Relaxed structures: BaIrPtO6

One point defect at a time was put into BaIrPtO6: O vacancy; Ba interstitial; Pt interstitial. The perfect cell has 27 atoms. Its lattice was held, and the atoms relaxed.

BaIrPtO6 (P312), spin-polarized, relaxed in r2SCAN:
{"group": "P312", "cell": {"a": 5.269, "c": 5.74}, "sites": [["Ba", "1a", 0, 0, 0], ["Ir", "1f", "2/3", "1/3", 0.5], ["O", "6l", 0.377, 0.0083, 0.6852], ["Pt", "1d", "1/3", "2/3", 0.5]]}

A neutral O vacancy in BaIrPtO6 (P312), 27-atom cell, spin-polarized, relaxed in r2SCAN:
26
Lattice="2.6343 4.5628 -5.74 2.6343 -4.5628 -5.74 -5.2686 0 -5.74" pbc="T T T"
O -0.999 -1.754 -13.197
O -1.066 1.715 -13.247
Ba -0.055 0.019 -11.498
O 1.258 1.664 -9.941
O -1.663 -2.886 -9.675
O 0.99 -1.724 -9.698
O -1.884 0.048 -9.582
O 3.413 0.024 -9.621
O -1.807 2.943 -9.549
Ir 0.058 -3.102 -8.716
Ir 2.611 1.556 -8.684
Pt -2.615 -1.553 -8.565
Pt 2.653 -1.521 -8.599
Pt -0.111 3.202 -8.558
Ir -2.632 1.517 -8.531
O 1.595 -2.881 -7.587
O 1.911 0.073 -7.617
O 1.639 2.898 -7.639
O -0.974 -1.986 -7.517
O -1.033 1.825 -7.457
O -3.195 0.005 -7.448
Ba -0.018 -0.077 -5.803
Ba -5.248 -0.009 -5.757
O -2.142 0.03 -4.084
O 1.008 -1.657 -3.928
O 1.015 1.606 -3.86

A neutral O vacancy in BaIrPtO6 (P312), 27-atom cell, spin-polarized, relaxed in PBEsol (doubtful):
26
Lattice="2.6448 4.5809 -5.5544 2.6448 -4.5809 -5.5544 -5.2896 0 -5.5544" pbc="T T T"
O -1.007 -1.731 -12.801
O -1.096 1.722 -12.788
Ba -0.027 0.038 -11.082
Ba -2.623 4.548 -11.128
O 1.166 1.805 -9.548
O 1.007 -1.795 -9.433
O 3.305 0.037 -9.415
O -1.693 2.83 -9.355
O -1.733 -3.011 -9.272
O -1.907 -0.007 -9.288
Ir 0.029 -3.11 -8.396
Ir 2.618 1.563 -8.389
Pt -2.624 -1.569 -8.255
Pt 2.653 -1.525 -8.348
Ir -2.634 1.524 -8.273
Pt -0.055 3.191 -8.346
O 1.915 0.054 -7.367
O 1.639 -2.908 -7.332
O 1.636 2.907 -7.338
O -1.003 -2.017 -7.178
O -3.126 0.027 -7.168
O -1.044 1.914 -7.21
Ba -0.028 -0.017 -5.601
O -2.127 0.052 -3.993
O 1.015 -1.664 -3.804
O 1.066 1.699 -3.809

A neutral Ba interstitial in BaIrPtO6 (P312), 27-atom cell, spin-polarized, relaxed in r2SCAN:
{"group": "R32", "cell": {"a": 9.126, "c": 17.22}, "sites": [["Ba", "3b", 0, 0, 0.5], ["Ba", "9e", 0, 0.6171, 0.5], ["Ir", "9d", 0, 0.3319, 0], ["O", "18f", 0.0686, 0.2025, 0.9349], ["O", "18f", 0.0771, 0.2192, 0.2617], ["O", "18f", 0.1012, 0.2133, 0.6145], ["Pt", "3a", 0, 0, 0], ["Pt", "6c", 0, 0, 0.3202]]}

A neutral Ba interstitial in BaIrPtO6 (P312), 27-atom cell, spin-polarized, relaxed in PBEsol (doubtful):
{"group": "R32", "cell": {"a": 9.162, "c": 16.663}, "sites": [["Ba", "3b", 0, 0, 0.5], ["Ba", "9e", 0, 0.6178, 0.5], ["Ir", "9d", 0, 0.3329, 0], ["O", "18f", 0.0595, 0.1972, 0.9323], ["O", "18f", 0.0701, 0.2171, 0.2584], ["O", "18f", 0.1055, 0.2132, 0.616], ["Pt", "3a", 0, 0, 0], ["Pt", "6c", 0, 0, 0.3179]]}

A neutral Pt interstitial in BaIrPtO6 (P312), 27-atom cell, spin-polarized, relaxed in r2SCAN:
{"group": "R32", "cell": {"a": 9.126, "c": 17.22}, "sites": [["Ba", "3b", 0, 0, 0.5], ["Ba", "6c", 0, 0, 0.1856], ["Ir", "9d", 0, 0.6606, 0], ["O", "18f", 0.0746, 0.5354, 0.9359], ["O", "18f", 0.0891, 0.55, 0.2742], ["O", "18f", 0.1083, 0.8898, 0.9394], ["Pt", "3a", 0, 0, 0], ["Pt", "9d", 0, 0.332, 0]]}

A neutral Pt interstitial in BaIrPtO6 (P312), 27-atom cell, spin-polarized, relaxed in PBEsol:
{"group": "R32", "cell": {"a": 9.162, "c": 16.663}, "sites": [["Ba", "3b", 0, 0, 0.5], ["Ba", "6c", 0, 0, 0.1882], ["Ir", "9d", 0, 0.6616, 0], ["O", "18f", 0.0718, 0.5342, 0.9343], ["O", "18f", 0.0884, 0.5489, 0.2731], ["O", "18f", 0.1081, 0.8896, 0.9384], ["Pt", "3a", 0, 0, 0], ["Pt", "9d", 0, 0.332, 0]]}
